Relaxed structures: Mo3Ag

In Mo3Ag, every Mo atom was replaced by Nb, Ta or W. Each began in the structure of Mo3Ag, and the atoms and the lattice relaxed within its symmetry.

Mo3Ag (P2/m), relaxed in LDA (our DFT code):
{"group": "P2/m", "cell": {"a": 2.619, "b": 4.382, "c": 5.492, "beta": 103.59}, "sites": [["Ag", "1g", 0.5, 0, 0.5], ["Mo", "1a", 0, 0, 0], ["Mo", "2n", 0.222, 0.5, 0.7607]]}

Nb3Ag (P2/m), relaxed in PBEsol (VASP):
{"group": "P2/m", "cell": {"a": 2.685, "b": 4.685, "c": 5.551, "beta": 99.42}, "sites": [["Ag", "1g", 0.5, 0, 0.5], ["Nb", "1a", 0, 0, 0], ["Nb", "2n", 0.234, 0.5, 0.7616]]}

Ta3Ag (P2/m), relaxed in r2SCAN (our DFT code):
{"group": "P2/m", "cell": {"a": 2.743, "b": 4.761, "c": 5.518, "beta": 99.23}, "sites": [["Ag", "1g", 0.5, 0, 0.5], ["Ta", "1a", 0, 0, 0], ["Ta", "2n", 0.2485, 0.5, 0.7625]]}

Ta3Ag (P2/m), relaxed in PBEsol (VASP):
{"group": "P2/m", "cell": {"a": 2.731, "b": 4.712, "c": 5.478, "beta": 99.23}, "sites": [["Ag", "1g", 0.5, 0, 0.5], ["Ta", "1a", 0, 0, 0], ["Ta", "2n", 0.2469, 0.5, 0.7616]]}

W3Ag (P2/m), unstable to distortion according to a learned potential, relaxed in r2SCAN (our DFT code):
{"group": "P2/m", "cell": {"a": 2.683, "b": 4.534, "c": 5.397, "beta": 100.33}, "sites": [["Ag", "1g", 0.5, 0, 0.5], ["W", "1a", 0, 0, 0], ["W", "2n", 0.2477, 0.5, 0.7593]]}

W3Ag (P2/m), unstable to distortion according to a learned potential, relaxed in PBEsol (VASP):
{"group": "P2/m", "cell": {"a": 2.672, "b": 4.513, "c": 5.366, "beta": 100.35}, "sites": [["Ag", "1g", 0.5, 0, 0.5], ["W", "1a", 0, 0, 0], ["W", "2n", 0.2472, 0.5, 0.7583]]}

W3Ag (P2/m), unstable to distortion according to a learned potential, relaxed in LDA (our DFT code):
{"group": "P2/m", "cell": {"a": 2.65, "b": 4.477, "c": 5.339, "beta": 100.53}, "sites": [["Ag", "1g", 0.5, 0, 0.5], ["W", "1a", 0, 0, 0], ["W", "2n", 0.2447, 0.5, 0.7578]]}

Ta3Ag (P2/m), held on the lattice of Mo3Ag, relaxed in r2SCAN (our DFT code):
{"group": "P2/m", "cell": {"a": 2.657, "b": 4.479, "c": 5.507, "beta": 102.42}, "sites": [["Ag", "1g", 0.5, 0, 0.5], ["Ta", "1a", 0, 0, 0], ["Ta", "2n", 0.2316, 0.5, 0.7588]]}

Ta3Ag (P2/m), held on the lattice of Mo3Ag, relaxed in PBEsol (VASP):
{"group": "P2/m", "cell": {"a": 2.64, "b": 4.415, "c": 5.527, "beta": 103.53}, "sites": [["Ag", "1g", 0.5, 0, 0.5], ["Ta", "1a", 0, 0, 0], ["Ta", "2n", 0.2241, 0.5, 0.7581]]}
